Computed properties of AlIn3GeO8 (Cm)

This crystal was derived from Ga4GeO8 (C2/m) by replacing 25% of the Ga by Al in an ordered pattern, then replacing Ga by In.

How was it computed?
The geometry is from r2SCAN (500 eV cutoff) under symmetry constraints. Single-point runs followed with the hybrid HSE06. Values from PBEsol follow a separate relaxation.

Computing times, on virtual CPUs of a shared AMD EPYC server
Method | k-points | One run
r2SCAN | 8×8×8 | 4.2 min on 1 CPU
PBEsol | 8×8×8 | 2.6 min on 1 CPU
r2SCAN+rVV10 | 8×8×8 | 2.4 min on 1 CPU
HSE06 | 5×5×5 | 1.7 min on 2 CPUs
DD-r2SCANH | 5×5×5 | 95 s on 4 CPUs
One run is the wall time to compute the 13-atom cell from scratch, at fixed geometry with those k-points, plus any analysis of its bands, orbitals and charges, which differs between methods. One run of DD-r2SCANH leaves out the run for its permittivity.

Where are the atoms?
data_AlIn3GeO8
_symmetry_space_group_name_H-M 'Cm'
_symmetry_Int_Tables_number 8
_cell_length_a 12.51
_cell_length_b 3.108
_cell_length_c 10.008
_cell_angle_alpha 90
_cell_angle_beta 125.51
_cell_angle_gamma 90
loop_
_atom_site_label
_atom_site_fract_x
_atom_site_fract_y
_atom_site_fract_z
O1 0.8633 0 0.3003
O2 0.1236 0 0.7144
O3 0.8872 0 0.7824
O4 0.1473 0 0.2299
O5 0.6429 0 0.4505
O6 0.3414 0 0.5106
O7 0.5916 0 0.9748
O8 0.4289 0 0.0418
Al1 0.7485 0 0.3604
In1 0.2408 0 0.6344
In2 0.5274 0 0.7318
In3 0.4416 0 0.2567
Ge1 0.0156 0 0.0121

What is known of its stability?
At 0 K, r2SCAN finds no imaginary vibration at the zone centre.

What does the calculation predict?
Property | r2SCAN | HSE06 | PBEsol
Band gap (eV) | 1.98 | 3.00 | 1.37
Formation energy (eV/atom) | −1.965 | n/a | −1.808
Volume per atom (Å³) | 12.18 | n/a | 12.23
Mean static permittivity | 12.8 | n/a | 13.3

In r2SCAN the gap is indirect; the valence edge is mainly O p; the conduction edge is mainly In s and O s. The hybrid DD-r2SCANH in a DFT program disagrees on the band gap, giving 4.13 eV.